Relaxed structures: InTeS

In InTeS at 4.5 GPa, every In atom was replaced by Al, Ga or Tl. Each began in the structure of InTeS, and the atoms and the lattice relaxed at 4.5 GPa within its symmetry.

InTeS (Cmcm), at 4.5 GPa, relaxed in PBEsol:
{"group": "Cmcm", "cell": {"a": 3.802, "b": 13.266, "c": 5.618}, "sites": [["In", "4c", 0, 0.1773, 0.75], ["S", "4c", 0, 0.1946, 0.25], ["Te", "4c", 0, 0.4911, 0.25]]}

AlTeS (Cmcm), at 4.5 GPa, relaxed in PBEsol:
{"group": "Cmcm", "cell": {"a": 3.593, "b": 13.175, "c": 5.285}, "sites": [["Al", "4c", 0, 0.1889, 0.75], ["S", "4c", 0, 0.1949, 0.25], ["Te", "4c", 0, 0.4676, 0.25]]}

AlTeS (Cmcm), at 4.5 GPa, relaxed in r2SCAN:
{"group": "Cmcm", "cell": {"a": 3.633, "b": 13.3, "c": 5.351}, "sites": [["Al", "4c", 0, 0.1862, 0.75], ["S", "4c", 0, 0.2, 0.25], ["Te", "4c", 0, 0.4674, 0.25]]}

AlTeS (Cmcm), at 4.5 GPa, relaxed in HSE06:
{"group": "Cmcm", "cell": {"a": 3.653, "b": 13.124, "c": 5.324}, "sites": [["Al", "4c", 0, 0.1843, 0.75], ["S", "4c", 0, 0.2009, 0.25], ["Te", "4c", 0, 0.4702, 0.25]]}

GaTeS (Cmcm), at 4.5 GPa, relaxed in PBEsol:
{"group": "Cmcm", "cell": {"a": 3.619, "b": 13.26, "c": 5.281}, "sites": [["Ga", "4c", 0, 0.1927, 0.75], ["S", "4c", 0, 0.1904, 0.25], ["Te", "4c", 0, 0.4687, 0.25]]}

GaTeS (Cmcm), at 4.5 GPa, relaxed in r2SCAN:
{"group": "Cmcm", "cell": {"a": 3.649, "b": 13.534, "c": 5.312}, "sites": [["Ga", "4c", 0, 0.191, 0.75], ["S", "4c", 0, 0.1952, 0.25], ["Te", "4c", 0, 0.4682, 0.25]]}

GaTeS (Cmcm), at 4.5 GPa, relaxed in HSE06:
{"group": "Cmcm", "cell": {"a": 3.639, "b": 13.199, "c": 5.401}, "sites": [["Ga", "4c", 0, 0.1861, 0.75], ["S", "4c", 0, 0.1979, 0.25], ["Te", "4c", 0, 0.4755, 0.25]]}

TlTeS (Cmcm), at 4.5 GPa, relaxed in PBEsol:
{"group": "Cmcm", "cell": {"a": 4.061, "b": 12.312, "c": 5.777}, "sites": [["S", "4c", 0, 0.1856, 0.25], ["Te", "4c", 0, 0.4901, 0.75], ["Tl", "4c", 0, 0.1717, 0.75]]}

TlTeS (Cmcm), at 4.5 GPa, relaxed in r2SCAN:
{"group": "Cmcm", "cell": {"a": 4.038, "b": 12.838, "c": 5.796}, "sites": [["S", "4c", 0, 0.1896, 0.25], ["Te", "4c", 0, 0.4976, 0.75], ["Tl", "4c", 0, 0.1742, 0.75]]}

TlTeS (Cmcm), at 4.5 GPa, relaxed in HISS (doubtful: it relaxed to a cell whose proportions differ from the given one's by over 8%):
{"group": "Cmcm", "cell": {"a": 3.945, "b": 13.611, "c": 5.566}, "sites": [["S", "4c", 0, 0.194, 0.25], ["Te", "4c", 0, 0.4869, 0.25], ["Tl", "4c", 0, 0.1795, 0.75]]}

TlTeS (Cmcm), at 4.5 GPa, relaxed in HSE06 (doubtful: it relaxed to a cell whose proportions differ from the given one's by over 8%):
{"group": "Cmcm", "cell": {"a": 3.961, "b": 13.637, "c": 5.582}, "sites": [["S", "4c", 0, 0.1922, 0.25], ["Te", "4c", 0, 0.4883, 0.25], ["Tl", "4c", 0, 0.1797, 0.75]]}
